NbRuPd (P63/mmc)

NbRuPd was derived from NbRuIr (P63/mmc) by replacing Ir by Pd.

Our DFT code relaxed the cell in PBEsol, with our DFT code's soft PAW datasets, plane waves to 420 eV, Gaussian smearing of 0.1 eV. A copy was also relaxed with the hybrid HSE06 (our DFT code).

Computing times, on virtual CPUs of a shared AMD EPYC server
Method | k-points | One run
PBEsol (our DFT code) | 9×9×6 | 29 s on 1 CPU
r2SCAN (our DFT code) | 9×9×6 | 35 s on 1 CPU
MS-PBEl (VASP) | 9×9×6 | not given
HSE06 (our DFT code) | 7×7×5 | 57 s on 2 CPUs
HISS+SOC (our DFT code) | 7×7×5 | 90 s on 12 CPUs
One run is the wall time to compute the 6-atom cell from scratch, at fixed geometry with those k-points, plus any analysis of its bands, orbitals and charges, which differs between methods.

The plasma energy is the unscreened one, from the bands' slopes on the Fermi surface, which was sampled on a fine grid of its own, and not on the k-mesh. It is not the plasmon's energy, which is shifted by transitions between bands. Among metals that have been measured, Drude fits to optical data mostly come within 10% of such values for simple and noble metals. They are up to about 40% lower for transition metals and their compounds, and lower still for strongly correlated ones. The mean over directions is a root mean square. The resistivity is only the part that phonons cause in a perfect, ordered crystal, by the Boltzmann equation with harmonic phonons and no thermal expansion. In tests, half of 74 compounds measured 1.1 to 2 times r2SCAN's value, or 1.2 to 2.1 times PBEsol's, in part from their defects. A quarter measured more, carbides often several times as much, and a few about a third less than was computed. The mean over directions is the inverse of the mean conductivity, and is near a polycrystal's value. HSE06 tends to make a metal's bands too wide and its moments too large, so a GGA is often nearer to measurement.

Method | Formation energy (eV/atom) | Volume per atom (Å³) | Resistivity from phonons at 300 K (mean over directions), in μΩ cm | Drude plasma energy (mean over directions), in eV
PBEsol | −0.189 | 15.11 | 31.3 | 4.35
HSE06 | −0.299 | 15.17 | n/a | n/a

It has no band gap in PBEsol. It has none in HSE06 or HISS+SOC either.

At 0 K, PBEsol finds no imaginary vibration in a supercell of 192 atoms, though r2SCAN in our DFT code finds an imaginary vibration in a supercell of 192 atoms, which may only come from too few k-points.

The crystal is hexagonal (P63/mmc). Its primitive cell in POSCAR format:
NbRuPd
1.0
4.3938 0 0
-2.1969 3.8052 0
0 0 5.4234
Nb Ru Pd
2 2 2
Direct
0.3333 0.6667 0.25
0.6667 0.3333 0.75
0 0 0
0 0 0.5
0.3333 0.6667 0.75
0.6667 0.3333 0.25